Relaxed structures: In5Sb3As2

Biaxial strain was applied to In5Sb3As2 in the (001) plane. Positive strain is tensile. The atoms and the rest of the lattice relaxed, so that the only stress is the imposed one.

In5Sb3As2 (I-4m2), relaxed in r2SCAN+SOC (VASP):
{"group": "I-4m2", "cell": {"a": 4.524, "c": 31.749}, "sites": [["As", "4f", 0, 0.5, 0.1514], ["In", "2a", 0, 0, 0], ["In", "4e", 0, 0, 0.1974], ["In", "4e", 0, 0, 0.3945], ["Sb", "2d", 0, 0.5, 0.75], ["Sb", "4f", 0, 0.5, 0.5527]]}

In5Sb3As2 (I-4m2), relaxed in vdW-DF2 (SIESTA):
{"group": "I-4m2", "cell": {"a": 4.757, "c": 33.216}, "sites": [["As", "4f", 0, 0.5, 0.6513], ["In", "2b", 0, 0, 0.5], ["In", "4e", 0, 0, 0.1052], ["In", "4e", 0, 0, 0.3024], ["Sb", "2c", 0, 0.5, 0.25], ["Sb", "4f", 0, 0.5, 0.0526]]}

In5Sb3As2 (I-4m2), -0.75% biaxial strain in the (001) plane, relaxed in PBE (VASP):
{"group": "I-4m2", "cell": {"a": 4.55, "c": 32.33}, "sites": [["As", "4f", 0, 0.5, 0.6513], ["In", "2b", 0, 0, 0.5], ["In", "4e", 0, 0, 0.1053], ["In", "4e", 0, 0, 0.3026], ["Sb", "2c", 0, 0.5, 0.25], ["Sb", "4f", 0, 0.5, 0.0526]]}

In5Sb3As2 (I-4m2), -0.75% biaxial strain in the (001) plane, relaxed in vdW-DF2 (SIESTA):
{"group": "I-4m2", "cell": {"a": 4.722, "c": 33.463}, "sites": [["As", "4f", 0, 0.5, 0.6513], ["In", "2b", 0, 0, 0.5], ["In", "4e", 0, 0, 0.1052], ["In", "4e", 0, 0, 0.3024], ["Sb", "2c", 0, 0.5, 0.25], ["Sb", "4f", 0, 0.5, 0.0526]]}

In5Sb3As2 (I-4m2), -1.5% biaxial strain in the (001) plane, relaxed in PBE (VASP):
{"group": "I-4m2", "cell": {"a": 4.516, "c": 32.58}, "sites": [["As", "4f", 0, 0.5, 0.1513], ["In", "2a", 0, 0, 0], ["In", "4e", 0, 0, 0.1975], ["In", "4e", 0, 0, 0.3948], ["Sb", "2d", 0, 0.5, 0.75], ["Sb", "4f", 0, 0.5, 0.5526]]}

In5Sb3As2 (I-4m2), -1.5% biaxial strain in the (001) plane, relaxed in vdW-DF2 (SIESTA):
{"group": "I-4m2", "cell": {"a": 4.686, "c": 33.702}, "sites": [["As", "4f", 0, 0.5, 0.6513], ["In", "2b", 0, 0, 0.5], ["In", "4e", 0, 0, 0.1051], ["In", "4e", 0, 0, 0.3024], ["Sb", "2c", 0, 0.5, 0.25], ["Sb", "4f", 0, 0.5, 0.0526]]}

In5Sb3As2 (I-4m2), -2.25% biaxial strain in the (001) plane, relaxed in PBE (VASP):
{"group": "I-4m2", "cell": {"a": 4.481, "c": 32.829}, "sites": [["As", "4f", 0, 0.5, 0.6513], ["In", "2b", 0, 0, 0.5], ["In", "4e", 0, 0, 0.1052], ["In", "4e", 0, 0, 0.3025], ["Sb", "2c", 0, 0.5, 0.25], ["Sb", "4f", 0, 0.5, 0.0525]]}

In5Sb3As2 (I-4m2), -2.25% biaxial strain in the (001) plane, relaxed in r2SCAN+SOC (VASP):
{"group": "I-4m2", "cell": {"a": 4.423, "c": 32.504}, "sites": [["As", "4f", 0, 0.5, 0.6513], ["In", "2b", 0, 0, 0.5], ["In", "4e", 0, 0, 0.1054], ["In", "4e", 0, 0, 0.3026], ["Sb", "2c", 0, 0.5, 0.25], ["Sb", "4f", 0, 0.5, 0.0526]]}

In5Sb3As2 (I-4m2), -2.25% biaxial strain in the (001) plane, relaxed in vdW-DF2 (SIESTA):
{"group": "I-4m2", "cell": {"a": 4.65, "c": 33.967}, "sites": [["As", "4f", 0, 0.5, 0.6513], ["In", "2b", 0, 0, 0.5], ["In", "4e", 0, 0, 0.1051], ["In", "4e", 0, 0, 0.3024], ["Sb", "2c", 0, 0.5, 0.25], ["Sb", "4f", 0, 0.5, 0.0525]]}

In5Sb3As2 (I-4m2), -2.25% biaxial strain in the (001) plane, other dimensions held, relaxed in PBE (VASP):
{"group": "I-4m2", "cell": {"a": 4.481, "c": 32.078}, "sites": [["As", "4f", 0, 0.5, 0.6513], ["In", "2b", 0, 0, 0.5], ["In", "4e", 0, 0, 0.1054], ["In", "4e", 0, 0, 0.3026], ["Sb", "2c", 0, 0.5, 0.25], ["Sb", "4f", 0, 0.5, 0.0526]]}

In5Sb3As2 (I-4m2), -2.25% biaxial strain in the (001) plane, other dimensions held, relaxed in vdW-DF2 (SIESTA):
{"group": "I-4m2", "cell": {"a": 4.65, "c": 33.216}, "sites": [["As", "4f", 0, 0.5, 0.6513], ["In", "2b", 0, 0, 0.5], ["In", "4e", 0, 0, 0.1052], ["In", "4e", 0, 0, 0.3025], ["Sb", "2c", 0, 0.5, 0.25], ["Sb", "4f", 0, 0.5, 0.0526]]}
